Relaxed structures: Ti3Sb

In Ti3Sb, one Sb atom in 8 was replaced by P, In or Sn. All runs used one cell of 32 atoms, in which the atoms and the lattice relaxed.

P substituting for Sb in Ti3Sb (Pm-3n), 1 in 8, relaxed in r2SCAN (VASP):
{"group": "Im-3", "cell": {"a": 10.347}, "sites": [["P", "2a", 0, 0, 0], ["Sb", "6b", 0, 0, 0.5], ["Sb", "8c", 0.25, 0.25, 0.25], ["Ti", "24g", 0, 0.236, 0.1208], ["Ti", "24g", 0, 0.2502, 0.3734]]}

P substituting for Sb in Ti3Sb (Pm-3n), 1 in 8, relaxed in PBEsol (VASP):
{"group": "Im-3", "cell": {"a": 10.235}, "sites": [["P", "2a", 0, 0, 0], ["Sb", "6b", 0, 0, 0.5], ["Sb", "8c", 0.25, 0.25, 0.25], ["Ti", "24g", 0, 0.2367, 0.1204], ["Ti", "24g", 0, 0.2501, 0.3732]]}

In substituting for Sb in Ti3Sb (Pm-3n), 1 in 8, relaxed in r2SCAN (VASP):
{"group": "Im-3", "cell": {"a": 10.423}, "sites": [["In", "2a", 0, 0, 0], ["Sb", "6b", 0, 0, 0.5], ["Sb", "8c", 0.25, 0.25, 0.25], ["Ti", "24g", 0, 0.2485, 0.3737], ["Ti", "24g", 0, 0.2541, 0.1233]]}

Sn substituting for Sb in Ti3Sb (Pm-3n), 1 in 8, relaxed in r2SCAN (VASP):
{"group": "Im-3", "cell": {"a": 10.42}, "sites": [["Sb", "6b", 0, 0, 0.5], ["Sb", "8c", 0.25, 0.25, 0.25], ["Sn", "2a", 0, 0, 0], ["Ti", "24g", 0, 0.2492, 0.3742], ["Ti", "24g", 0, 0.2527, 0.1241]]}

Sn substituting for Sb in Ti3Sb (Pm-3n), 1 in 8, relaxed in PBEsol (VASP):
{"group": "Im-3", "cell": {"a": 10.308}, "sites": [["Sb", "6b", 0, 0, 0.5], ["Sb", "8c", 0.25, 0.25, 0.25], ["Sn", "2a", 0, 0, 0], ["Ti", "24g", 0, 0.2493, 0.3742], ["Ti", "24g", 0, 0.2523, 0.1241]]}
